Relaxed structures: Sn4SiGe3

One point defect at a time was put into Sn4SiGe3: Ge vacancy (site 3 of 3); Sn vacancy (site 1 of 4). The perfect cell has 32 atoms. Its lattice was held, and the atoms relaxed.

Sn4SiGe3 (Pm), relaxed in PBEsol:
{"group": "Pm", "cell": {"a": 6.092, "b": 4.301, "c": 8.582, "beta": 90.03}, "sites": [["Ge", "1a", 0.7295, 0, 0.7416], ["Ge", "1b", 0.0178, 0.5, 0.2474], ["Ge", "1b", 0.2297, 0.5, 0.0043], ["Si", "1a", 0.5181, 0, 0.5054], ["Sn", "1a", 0.4822, 0, 0.9957], ["Sn", "1a", 0.7654, 0, 0.2581], ["Sn", "1b", 0.2752, 0.5, 0.4959], ["Sn", "1b", 0.982, 0.5, 0.7515]]}

A neutral Ge vacancy (site 3 of 3) in Sn4SiGe3 (Pm), 32-atom cell, relaxed in PBEsol:
31
Lattice="-6.0892 0 -8.5804 6.0944 0 -8.584 6.0918 -8.6017 -0.0018" pbc="T T T"
Ge 0.09 -2.036 -15.056
Sn 4.904 -8.223 -14.957
Sn 1.712 -2.163 -12.95
Si 3.218 -8.563 -12.888
Sn 1.676 -6.451 -12.872
Si 3.218 -4.339 -12.888
Ge 4.43 -8.571 -10.809
Ge 10.521 -8.55 -10.816
Sn 6.035 -6.451 -10.798
Ge 4.43 -4.332 -10.809
Sn -0.115 -2.156 -10.726
Sn 5.976 -2.145 -10.728
Sn -0.034 -6.451 -10.541
Sn 9.094 -8.595 -8.564
Sn 2.859 -8.48 -8.614
Ge 7.517 -6.451 -8.557
Sn 2.859 -4.423 -8.614
Sn 9.094 -4.307 -8.564
Ge 1.425 -2.177 -8.538
Ge 7.517 -2.124 -8.54
Ge 1.088 -6.451 -8.013
Ge 6.186 -6.451 -6.461
Ge 0.087 -2.265 -6.474
Sn -1.191 -4.679 -6.373
Sn 4.646 -4.253 -6.396
Sn -1.446 -0.048 -6.394
Sn 1.475 -6.451 -4.684
Sn 1.71 -2.138 -4.368
Si 3.111 -8.55 -4.283
Si 3.111 -4.352 -4.283
Ge 4.427 -4.353 -2.232

A neutral Sn vacancy (site 1 of 4) in Sn4SiGe3 (Pm), 32-atom cell, relaxed in PBEsol:
31
Lattice="-6.0892 0 -8.5804 6.0944 0 -8.584 6.0918 -8.6017 -0.0018" pbc="T T T"
Ge 0.191 -2.12 -15.147
Sn -1.406 0 -14.889
Sn 1.651 -6.479 -12.905
Sn 1.652 -2.14 -12.92
Si 3.173 -4.302 -12.832
Si -2.906 0 -12.706
Ge 4.463 -4.304 -10.771
Sn 5.902 -6.542 -10.702
Sn -0.19 -2.06 -10.701
Sn -0.02 -6.467 -10.593
Sn 6.072 -2.134 -10.595
Ge -1.927 0 -10.44
Ge 7.477 -6.412 -8.562
Sn 2.874 -4.443 -8.628
Sn 8.966 -4.159 -8.63
Ge 1.386 -2.19 -8.56
Sn 2.959 0 -8.627
Ge 1.713 -6.936 -8.532
Ge -4.379 -1.665 -8.53
Sn -1.704 0 -6.694
Ge 0.188 -6.481 -6.565
Ge 6.133 -6.514 -6.496
Ge 0.041 -2.088 -6.494
Sn -1.415 -4.315 -6.417
Sn 4.677 -4.287 -6.419
Sn 1.649 -6.462 -4.338
Sn 1.649 -2.123 -4.322
Si -2.93 0 -4.308
Si 3.171 -4.3 -4.25
Ge -1.603 0 -2.266
Ge 4.461 -4.298 -2.189
